Relaxed structures: CuGaTe2

In CuGaTe2, one Cu atom in 10 was replaced by V, Cr or Ru. All runs used one cell of 40 atoms, in which the atoms and the lattice relaxed.

V substituting for Cu in CuGaTe2 (I-42d), 1 in 10, spin-polarized, relaxed in r2SCAN:
{"group": "I-4", "cell": {"a": 13.59, "c": 11.994}, "sites": [["Cu", "2d", 0, 0.5, 0.75], ["Cu", "8g", 0.1015, 0.2004, 0.2497], ["Cu", "8g", 0.102, 0.7016, 0.9989], ["Ga", "2a", 0, 0, 0], ["Ga", "2c", 0, 0.5, 0.25], ["Ga", "8g", 0.1006, 0.6937, 0.5005], ["Ga", "8g", 0.1009, 0.2016, 0.7503], ["Te", "8g", 0.0436, 0.3442, 0.1257], ["Te", "8g", 0.048, 0.8438, 0.3729], ["Te", "8g", 0.053, 0.3553, 0.625], ["Te", "8g", 0.0539, 0.8484, 0.8741], ["Te", "8g", 0.2461, 0.2505, 0.3763], ["V", "2b", 0, 0, 0.5]]}

V substituting for Cu in CuGaTe2 (I-42d), 1 in 10, spin-polarized, relaxed in PBEsol:
{"group": "I-4", "cell": {"a": 13.445, "c": 11.998}, "sites": [["Cu", "2d", 0, 0.5, 0.75], ["Cu", "8g", 0.1013, 0.7004, 0.9995], ["Cu", "8g", 0.1023, 0.2004, 0.2485], ["Ga", "2a", 0, 0, 0], ["Ga", "2c", 0, 0.5, 0.25], ["Ga", "8g", 0.0999, 0.6963, 0.5003], ["Ga", "8g", 0.1003, 0.2019, 0.752], ["Te", "8g", 0.0445, 0.3434, 0.1255], ["Te", "8g", 0.0452, 0.8475, 0.3709], ["Te", "8g", 0.0535, 0.3563, 0.6253], ["Te", "8g", 0.0557, 0.8471, 0.8755], ["Te", "8g", 0.2438, 0.2515, 0.3766], ["V", "2b", 0, 0, 0.5]]}

V substituting for Cu in CuGaTe2 (I-42d), 1 in 10, spin-polarized, relaxed in HSE06:
{"group": "I-4", "cell": {"a": 13.648, "c": 11.989}, "sites": [["Cu", "2d", 0, 0.5, 0.75], ["Cu", "8g", 0.1014, 0.2004, 0.2495], ["Cu", "8g", 0.1022, 0.7018, 0.9987], ["Ga", "2a", 0, 0, 0], ["Ga", "2c", 0, 0.5, 0.25], ["Ga", "8g", 0.1005, 0.6939, 0.5002], ["Ga", "8g", 0.1014, 0.2011, 0.7499], ["Te", "8g", 0.0445, 0.3464, 0.1252], ["Te", "8g", 0.0499, 0.8424, 0.3727], ["Te", "8g", 0.0516, 0.8494, 0.8739], ["Te", "8g", 0.0521, 0.353, 0.625], ["Te", "8g", 0.2482, 0.2495, 0.3763], ["V", "2b", 0, 0, 0.5]]}

V substituting for Cu in CuGaTe2 (I-42d), 1 in 10, spin-polarized, relaxed in HSEsol:
{"group": "I-4", "cell": {"a": 13.464, "c": 11.891}, "sites": [["Cu", "2d", 0, 0.5, 0.75], ["Cu", "8g", 0.1014, 0.2004, 0.2495], ["Cu", "8g", 0.1021, 0.7018, 0.9988], ["Ga", "2a", 0, 0, 0], ["Ga", "2c", 0, 0.5, 0.25], ["Ga", "8g", 0.1005, 0.6937, 0.5007], ["Ga", "8g", 0.1012, 0.2013, 0.7503], ["Te", "8g", 0.0442, 0.3453, 0.1254], ["Te", "8g", 0.0493, 0.8424, 0.3724], ["Te", "8g", 0.0526, 0.8489, 0.8739], ["Te", "8g", 0.0527, 0.3541, 0.6251], ["Te", "8g", 0.2471, 0.2499, 0.3763], ["V", "2b", 0, 0, 0.5]]}

Cr substituting for Cu in CuGaTe2 (I-42d), 1 in 10, spin-polarized, relaxed in r2SCAN:
{"group": "I-4", "cell": {"a": 13.544, "c": 12.055}, "sites": [["Cr", "2b", 0, 0, 0.5], ["Cu", "2d", 0, 0.5, 0.75], ["Cu", "8g", 0.1015, 0.7004, 0.9995], ["Cu", "8g", 0.1022, 0.2014, 0.247], ["Ga", "2a", 0, 0, 0], ["Ga", "2c", 0, 0.5, 0.25], ["Ga", "8g", 0.0993, 0.6975, 0.4998], ["Ga", "8g", 0.101, 0.2017, 0.7523], ["Te", "8g", 0.0458, 0.3458, 0.124], ["Te", "8g", 0.0473, 0.8451, 0.3684], ["Te", "8g", 0.0528, 0.3544, 0.6256], ["Te", "8g", 0.0541, 0.8478, 0.8754], ["Te", "8g", 0.2451, 0.2504, 0.3766]]}

Cr substituting for Cu in CuGaTe2 (I-42d), 1 in 10, spin-polarized, relaxed in PBEsol:
{"group": "I-4", "cell": {"a": 13.429, "c": 11.989}, "sites": [["Cr", "2b", 0, 0, 0.5], ["Cu", "2d", 0, 0.5, 0.75], ["Cu", "8g", 0.1013, 0.7003, 0.9995], ["Cu", "8g", 0.1022, 0.2013, 0.2472], ["Ga", "2a", 0, 0, 0], ["Ga", "2c", 0, 0.5, 0.25], ["Ga", "8g", 0.0992, 0.6977, 0.4999], ["Ga", "8g", 0.1008, 0.2016, 0.7522], ["Te", "8g", 0.0452, 0.3444, 0.1241], ["Te", "8g", 0.0455, 0.8467, 0.3691], ["Te", "8g", 0.0535, 0.3558, 0.6256], ["Te", "8g", 0.0555, 0.8471, 0.8754], ["Te", "8g", 0.2437, 0.2512, 0.3765]]}

Cr substituting for Cu in CuGaTe2 (I-42d), 1 in 10, spin-polarized, relaxed in HSE06:
{"group": "I-4", "cell": {"a": 13.605, "c": 12.076}, "sites": [["Cr", "2b", 0, 0, 0.5], ["Cu", "2d", 0, 0.5, 0.75], ["Cu", "8g", 0.1015, 0.7005, 0.9995], ["Cu", "8g", 0.1023, 0.2012, 0.2472], ["Ga", "2a", 0, 0, 0], ["Ga", "2c", 0, 0.5, 0.25], ["Ga", "8g", 0.0994, 0.6975, 0.4997], ["Ga", "8g", 0.1009, 0.2015, 0.752], ["Te", "8g", 0.0465, 0.3475, 0.124], ["Te", "8g", 0.049, 0.8442, 0.3685], ["Te", "8g", 0.052, 0.3526, 0.6254], ["Te", "8g", 0.0521, 0.8486, 0.8754], ["Te", "8g", 0.2471, 0.2496, 0.3765]]}

Cr substituting for Cu in CuGaTe2 (I-42d), 1 in 10, spin-polarized, relaxed in HSEsol:
{"group": "I-4", "cell": {"a": 13.425, "c": 11.95}, "sites": [["Cr", "2b", 0, 0, 0.5], ["Cu", "2d", 0, 0.5, 0.75], ["Cu", "8g", 0.1016, 0.7005, 0.9995], ["Cu", "8g", 0.1024, 0.2014, 0.2469], ["Ga", "2a", 0, 0, 0], ["Ga", "2c", 0, 0.5, 0.25], ["Ga", "8g", 0.0992, 0.6974, 0.4997], ["Ga", "8g", 0.101, 0.2016, 0.7522], ["Te", "8g", 0.0461, 0.3468, 0.1239], ["Te", "8g", 0.0483, 0.8442, 0.368], ["Te", "8g", 0.0525, 0.3534, 0.6255], ["Te", "8g", 0.0529, 0.8482, 0.8754], ["Te", "8g", 0.2462, 0.2498, 0.3766]]}

Ru substituting for Cu in CuGaTe2 (I-42d), 1 in 10, spin-polarized, relaxed in r2SCAN:
{"group": "I-4", "cell": {"a": 13.512, "c": 12.046}, "sites": [["Cu", "2d", 0, 0.5, 0.75], ["Cu", "8g", 0.1011, 0.7, 0.9997], ["Cu", "8g", 0.1014, 0.2006, 0.2482], ["Ga", "2a", 0, 0, 0], ["Ga", "2c", 0, 0.5, 0.25], ["Ga", "8g", 0.0995, 0.6989, 0.4996], ["Ga", "8g", 0.1005, 0.2008, 0.7513], ["Ru", "2b", 0, 0, 0.5], ["Te", "8g", 0.0453, 0.8496, 0.3717], ["Te", "8g", 0.0465, 0.3455, 0.1247], ["Te", "8g", 0.0524, 0.3544, 0.6253], ["Te", "8g", 0.0544, 0.8476, 0.8755], ["Te", "8g", 0.2452, 0.2512, 0.3759]]}

Ru substituting for Cu in CuGaTe2 (I-42d), 1 in 10, spin-polarized, relaxed in PBEsol (doubtful):
{"group": "I-4", "cell": {"a": 13.403, "c": 11.974}, "sites": [["Cu", "2d", 0, 0.5, 0.75], ["Cu", "8g", 0.1013, 0.6997, 0.9993], ["Cu", "8g", 0.1015, 0.2003, 0.2492], ["Ga", "2a", 0, 0, 0], ["Ga", "2c", 0, 0.5, 0.25], ["Ga", "8g", 0.0996, 0.6988, 0.4987], ["Ga", "8g", 0.1005, 0.1997, 0.7502], ["Ru", "2b", 0, 0, 0.5], ["Te", "8g", 0.0418, 0.853, 0.3746], ["Te", "8g", 0.0449, 0.3433, 0.1256], ["Te", "8g", 0.0528, 0.3557, 0.6253], ["Te", "8g", 0.0557, 0.847, 0.8752], ["Te", "8g", 0.2441, 0.252, 0.3762]]}

Ru substituting for Cu in CuGaTe2 (I-42d), 1 in 10, spin-polarized, relaxed in HSE06:
{"group": "I-4", "cell": {"a": 13.573, "c": 12.078}, "sites": [["Cu", "2d", 0, 0.5, 0.75], ["Cu", "8g", 0.1008, 0.6999, 0.9996], ["Cu", "8g", 0.1016, 0.2005, 0.2481], ["Ga", "2a", 0, 0, 0], ["Ga", "2c", 0, 0.5, 0.25], ["Ga", "8g", 0.0997, 0.6991, 0.4998], ["Ga", "8g", 0.1004, 0.2009, 0.7513], ["Ru", "2b", 0, 0, 0.5], ["Te", "8g", 0.0476, 0.8483, 0.3714], ["Te", "8g", 0.0476, 0.3474, 0.1246], ["Te", "8g", 0.0515, 0.3525, 0.6252], ["Te", "8g", 0.0524, 0.8485, 0.8756], ["Te", "8g", 0.2472, 0.2506, 0.3759]]}

Ru substituting for Cu in CuGaTe2 (I-42d), 1 in 10, spin-polarized, relaxed in HSEsol:
{"group": "I-4", "cell": {"a": 13.395, "c": 11.94}, "sites": [["Cu", "2d", 0, 0.5, 0.75], ["Cu", "8g", 0.1009, 0.7001, 0.9997], ["Cu", "8g", 0.1015, 0.2005, 0.2483], ["Ga", "2a", 0, 0, 0], ["Ga", "2c", 0, 0.5, 0.25], ["Ga", "8g", 0.0998, 0.6987, 0.4998], ["Ga", "8g", 0.1004, 0.2009, 0.7511], ["Ru", "2b", 0, 0, 0.5], ["Te", "8g", 0.0468, 0.8484, 0.3717], ["Te", "8g", 0.0471, 0.3465, 0.1247], ["Te", "8g", 0.0519, 0.3534, 0.6251], ["Te", "8g", 0.0532, 0.8481, 0.8754], ["Te", "8g", 0.2464, 0.2509, 0.3758]]}
